Relaxed structures: Ga2Al2N3Sb

Biaxial strain was applied to Ga2Al2N3Sb in the (001) plane. Positive strain is tensile. Indices refer to the conventional cell of the ordered crystal (Pm). The atoms and the rest of the lattice relaxed, so that the only stress is the imposed one.

Ga2Al2N3Sb (Pm), relaxed in LDA (CP2K):
{"group": "Pm", "cell": {"a": 4.516, "b": 3.156, "c": 8.032, "beta": 92.07}, "sites": [["Al", "1a", 0.0584, 0, 0.4175], ["Al", "1b", 0.5181, 0.5, 0.2501], ["Ga", "1a", 0.0106, 0, 0.0622], ["Ga", "1b", 0.3357, 0.5, 0.8161], ["N", "1a", 0.7506, 0, 0.2476], ["N", "1b", 0.2545, 0.5, 0.4183], ["N", "1b", 0.2619, 0.5, 0.0554], ["Sb", "1a", 0.8103, 0, 0.7328]]}

Ga2Al2N3Sb (Pm), -0.75% biaxial strain in the (001) plane, relaxed in r2SCAN (VASP):
{"group": "Pm", "cell": {"a": 4.493, "b": 3.167, "c": 8.274, "beta": 91.58}, "sites": [["Al", "1a", 0.0529, 0, 0.4146], ["Al", "1b", 0.5145, 0.5, 0.2482], ["Ga", "1a", 0.0104, 0, 0.0641], ["Ga", "1b", 0.3416, 0.5, 0.8242], ["N", "1a", 0.7482, 0, 0.2457], ["N", "1b", 0.249, 0.5, 0.4129], ["N", "1b", 0.2626, 0.5, 0.0564], ["Sb", "1a", 0.8206, 0, 0.7339]]}

Ga2Al2N3Sb (Pm), -0.75% biaxial strain in the (001) plane, relaxed in PBEsol (VASP):
{"group": "Pm", "cell": {"a": 4.535, "b": 3.15, "c": 8.137, "beta": 92.3}, "sites": [["Al", "1a", 0.059, 0, 0.4179], ["Al", "1b", 0.5183, 0.5, 0.2493], ["Ga", "1a", 0.01, 0, 0.0629], ["Ga", "1b", 0.3314, 0.5, 0.8181], ["N", "1a", 0.753, 0, 0.2463], ["N", "1b", 0.2595, 0.5, 0.4188], ["N", "1b", 0.261, 0.5, 0.0552], ["Sb", "1a", 0.8079, 0, 0.7315]]}

Ga2Al2N3Sb (Pm), -0.75% biaxial strain in the (001) plane, relaxed in LDA (CP2K):
{"group": "Pm", "cell": {"a": 4.487, "b": 3.131, "c": 8.081, "beta": 92.16}, "sites": [["Al", "1a", 0.0576, 0, 0.4171], ["Al", "1b", 0.5169, 0.5, 0.2499], ["Ga", "1a", 0.0084, 0, 0.0621], ["Ga", "1b", 0.3361, 0.5, 0.818], ["N", "1a", 0.7508, 0, 0.2472], ["N", "1b", 0.2565, 0.5, 0.4185], ["N", "1b", 0.2622, 0.5, 0.0554], ["Sb", "1a", 0.8116, 0, 0.7318]]}

Ga2Al2N3Sb (Pm), -1.5% biaxial strain in the (001) plane, relaxed in r2SCAN (VASP):
{"group": "Pm", "cell": {"a": 4.459, "b": 3.143, "c": 8.314, "beta": 91.71}, "sites": [["Al", "1a", 0.0524, 0, 0.4148], ["Al", "1b", 0.5138, 0.5, 0.2481], ["Ga", "1a", 0.0083, 0, 0.0638], ["Ga", "1b", 0.341, 0.5, 0.8252], ["N", "1a", 0.749, 0, 0.2454], ["N", "1b", 0.2518, 0.5, 0.4137], ["N", "1b", 0.2632, 0.5, 0.0562], ["Sb", "1a", 0.8205, 0, 0.7328]]}

Ga2Al2N3Sb (Pm), -1.5% biaxial strain in the (001) plane, relaxed in PBEsol (VASP):
{"group": "Pm", "cell": {"a": 4.501, "b": 3.126, "c": 8.187, "beta": 92.41}, "sites": [["Al", "1a", 0.0584, 0, 0.4177], ["Al", "1b", 0.5171, 0.5, 0.2491], ["Ga", "1a", 0.0075, 0, 0.0625], ["Ga", "1b", 0.3317, 0.5, 0.82], ["N", "1a", 0.7535, 0, 0.2459], ["N", "1b", 0.2613, 0.5, 0.0552], ["N", "1b", 0.2621, 0.5, 0.4193], ["Sb", "1a", 0.8084, 0, 0.7304]]}

Ga2Al2N3Sb (Pm), -1.5% biaxial strain in the (001) plane, relaxed in LDA (CP2K):
{"group": "Pm", "cell": {"a": 4.453, "b": 3.107, "c": 8.131, "beta": 92.28}, "sites": [["Al", "1a", 0.057, 0, 0.4169], ["Al", "1b", 0.5157, 0.5, 0.2497], ["Ga", "1a", 0.0058, 0, 0.0617], ["Ga", "1b", 0.3364, 0.5, 0.8198], ["N", "1a", 0.7512, 0, 0.2467], ["N", "1b", 0.259, 0.5, 0.419], ["N", "1b", 0.2624, 0.5, 0.0554], ["Sb", "1a", 0.8125, 0, 0.7307]]}

Ga2Al2N3Sb (Pm), -2.25% biaxial strain in the (001) plane, relaxed in r2SCAN (VASP):
{"group": "Pm", "cell": {"a": 4.425, "b": 3.119, "c": 8.361, "beta": 91.76}, "sites": [["Al", "1a", 0.0509, 0, 0.4147], ["Al", "1b", 0.5123, 0.5, 0.2478], ["Ga", "1a", 0.0059, 0, 0.0635], ["Ga", "1b", 0.3423, 0.5, 0.8267], ["N", "1a", 0.7492, 0, 0.245], ["N", "1b", 0.2536, 0.5, 0.4142], ["N", "1b", 0.2636, 0.5, 0.0561], ["Sb", "1a", 0.8222, 0, 0.7319]]}

Ga2Al2N3Sb (Pm), -2.25% biaxial strain in the (001) plane, relaxed in PBEsol (VASP):
{"group": "Pm", "cell": {"a": 4.467, "b": 3.102, "c": 8.232, "beta": 92.56}, "sites": [["Al", "1a", 0.0579, 0, 0.4177], ["Al", "1b", 0.5159, 0.5, 0.249], ["Ga", "1a", 0.0045, 0, 0.0619], ["Ga", "1b", 0.3321, 0.5, 0.8216], ["N", "1a", 0.7542, 0, 0.2455], ["N", "1b", 0.2615, 0.5, 0.0551], ["N", "1b", 0.2651, 0.5, 0.4201], ["Sb", "1a", 0.8089, 0, 0.7291]]}

Ga2Al2N3Sb (Pm), -2.25% biaxial strain in the (001) plane, relaxed in LDA (CP2K):
{"group": "Pm", "cell": {"a": 4.419, "b": 3.084, "c": 8.176, "beta": 92.41}, "sites": [["Al", "1a", 0.0566, 0, 0.4168], ["Al", "1b", 0.5146, 0.5, 0.2496], ["Ga", "1a", 0.0029, 0, 0.0612], ["Ga", "1b", 0.3365, 0.5, 0.8213], ["N", "1a", 0.7519, 0, 0.2464], ["N", "1b", 0.2618, 0.5, 0.4197], ["N", "1b", 0.2627, 0.5, 0.0554], ["Sb", "1a", 0.813, 0, 0.7295]]}

Ga2Al2N3Sb (Pm), -2.25% biaxial strain in the (001) plane, other dimensions held, relaxed in r2SCAN (VASP):
{"group": "Pm", "cell": {"a": 4.425, "b": 3.119, "c": 8.234, "beta": 91.38}, "sites": [["Al", "1a", 0.0506, 0, 0.417], ["Al", "1b", 0.5137, 0.5, 0.2485], ["Ga", "1a", 0.0081, 0, 0.0626], ["Ga", "1b", 0.3399, 0.5, 0.8221], ["N", "1a", 0.7498, 0, 0.2461], ["N", "1b", 0.2535, 0.5, 0.4171], ["N", "1b", 0.2655, 0.5, 0.055], ["Sb", "1a", 0.8189, 0, 0.7316]]}

Ga2Al2N3Sb (Pm), -2.25% biaxial strain in the (001) plane, other dimensions held, relaxed in PBEsol (VASP):
{"group": "Pm", "cell": {"a": 4.467, "b": 3.102, "c": 8.082, "beta": 92.13}, "sites": [["Al", "1a", 0.0579, 0, 0.4204], ["Al", "1b", 0.5178, 0.5, 0.2497], ["Ga", "1a", 0.0072, 0, 0.0608], ["Ga", "1b", 0.3283, 0.5, 0.8153], ["N", "1a", 0.7552, 0, 0.2469], ["N", "1b", 0.2639, 0.5, 0.0537], ["N", "1b", 0.2655, 0.5, 0.424], ["Sb", "1a", 0.8041, 0, 0.7291]]}

Ga2Al2N3Sb (Pm), -2.25% biaxial strain in the (001) plane, other dimensions held, relaxed in LDA (CP2K):
{"group": "Pm", "cell": {"a": 4.419, "b": 3.084, "c": 8.028, "beta": 92.01}, "sites": [["Al", "1a", 0.0565, 0, 0.4195], ["Al", "1b", 0.5164, 0.5, 0.2504], ["Ga", "1a", 0.0055, 0, 0.0602], ["Ga", "1b", 0.333, 0.5, 0.8151], ["N", "1a", 0.7528, 0, 0.2478], ["N", "1b", 0.2623, 0.5, 0.4236], ["N", "1b", 0.265, 0.5, 0.054], ["Sb", "1a", 0.8084, 0, 0.7295]]}
